Relaxed structures: PtAu

Films of PtAu with (10-10) faces were cut to different thicknesses. Each has the bulk's composition, and bare surfaces. Indices refer to the conventional cell of the ordered crystal (R-3m). On the cubic axes of the simpler crystal in which Pt and Au aren't told apart, (10-10) is of the type {211}. The in-plane lattice was held at the bulk's, and all atoms relaxed.

The (10-10) surface of PtAu (R-3m), 4.1 Å film, relaxed in PBE (VASP):
10
Lattice="14.2392 0 0 0 2.848 0 0 0 16.2886" pbc="T T F"
Pt 10.8 1.424 5.632
Au 8.59 0 6.364
Pt 12.044 0 7.496
Au 4.364 1.424 7.65
Au 0 1.424 8.144
Pt 7.12 1.424 8.144
Au 9.875 1.424 8.638
Pt 2.195 0 8.793
Au 5.649 0 9.925
Pt 3.439 1.424 10.656

The (10-10) surface of PtAu (R-3m), 4.9 Å film, relaxed in PBE (VASP):
12
Lattice="14.2392 0 0 0 2.848 0 0 0 17.1108" pbc="T T F"
Au 8.884 0 6.931
Au 4.273 1.424 6.977
Pt 11.153 1.424 7.193
Au 13.876 1.424 7.312
Pt 1.971 0 7.454
Pt 6.761 1.424 7.916
Pt 12.225 0 9.195
Pt 2.776 1.424 9.657
Au 5.11 0 9.798
Pt 7.833 0 9.918
Au 0.473 0 10.134
Au 10.102 1.424 10.18

The (10-10) surface of PtAu (R-3m), 5.8 Å film, relaxed in PBE (VASP):
14
Lattice="14.2392 0 0 0 2.848 0 0 0 17.933" pbc="T T F"
Au 3.853 1.424 6.628
Pt 11.229 1.424 6.824
Au 8.907 0 6.971
Pt 6.623 1.424 7.479
Au 13.93 1.424 7.654
Pt 1.964 0 8.258
Au 4.746 0 8.966
Pt 11.866 0 8.966
Pt 7.529 0 9.675
Au 9.802 1.424 10.279
Pt 2.869 1.424 10.454
Au 0.586 0 10.962
Pt 12.503 1.424 11.109
Au 5.64 1.424 11.305

The (10-10) surface of PtAu (R-3m), 6.6 Å film, relaxed in PBE (VASP):
16
Lattice="14.2392 0 0 0 2.848 0 0 0 18.7551" pbc="T T F"
Au 4.433 1.424 6.822
Au 8.874 0 6.869
Pt 11.265 1.424 7.137
Pt 2.073 0 7.177
Au 14.005 1.424 7.745
Pt 6.872 1.424 8.168
Au 4.717 0 9.337
Pt 12.074 0 9.279
Au 9.523 1.424 9.418
Pt 2.165 1.424 9.476
Pt 7.367 0 10.587
Au 0.235 0 11.01
Pt 2.974 0 11.618
Pt 12.167 1.424 11.578
Au 9.806 0 11.933
Au 5.365 1.424 11.886
